Co3Ir6Ag2Cu (Pm)

This crystal was derived from Co9Ag2Cu (Pm; itself made from Co by substitution) by replacing 66.7% of the Co by Ir in an ordered pattern.

The geometry is from PBEsol (420 eV cutoff) under symmetry constraints. Single-point runs followed with r2SCAN. Values from the machine-learned potential SevenNet-l3i5 follow a separate relaxation.

Computing times, on virtual CPUs of a shared Intel Xeon (Granite Rapids) server
Method | k-points | One run
PBEsol | 6×13×4 | 2.3 min on 16 CPUs
r2SCAN | 6×13×4 | 4.3 min on 8 CPUs
SevenNet-l3i5 | n/a | 1.1 s on 1 CPU
One run is the wall time to compute the 12-atom cell from scratch, at fixed geometry with those k-points, plus any analysis of its bands, orbitals and charges, which differs between methods.

The density of states is a broadened average over interpolated bands, and can be 20% or more from the value at the Fermi level itself. The spins were started parallel, and another order may lie lower.

Property | PBEsol | SevenNet-l3i5 | r2SCAN
Formation energy (eV/atom) | 0.203 | 0.128 | n/a
Spin moment per atom (μB) | 0.41 | n/a | 0.71
Volume per atom (Å³) | 13.36 | 13.81 | n/a
Bulk modulus (GPa) | n/a | 225 | n/a
Density of states within 0.4 eV of E_F (states/eV per atom) | 1.15 | n/a | 0.87

It has no band gap in PBEsol, and the states at the Fermi level are mainly Ir d and Co d.

At 0 K, SevenNet-l3i5 finds no imaginary vibration in a supercell of 48 atoms. In PBEsol it is unstable against its elements.

The crystal is monoclinic, Pm (No. 6), with a = 6.267 Å, b = 2.696 Å, c = 9.841 Å, β = 105.3°. Its sites are Ir 1b (0.859, 1/2, 0.799), 1b (0.791, 1/2, 0.534), 1b (0.207, 1/2, 0.486), 1b (0.155, 1/2, 0.196), 1a (0.186, 0, 0.964), 1b (0.465, 1/2, 0.846); Co 1a (0.139, 0, 0.693), 1a (0.523, 0, 0.638), 1a (0.460, 0, 0.376); Cu 1a (0.809, 0, 0.020); Ag 1a (0.864, 0, 0.310), 1b (0.541, 1/2, 0.136).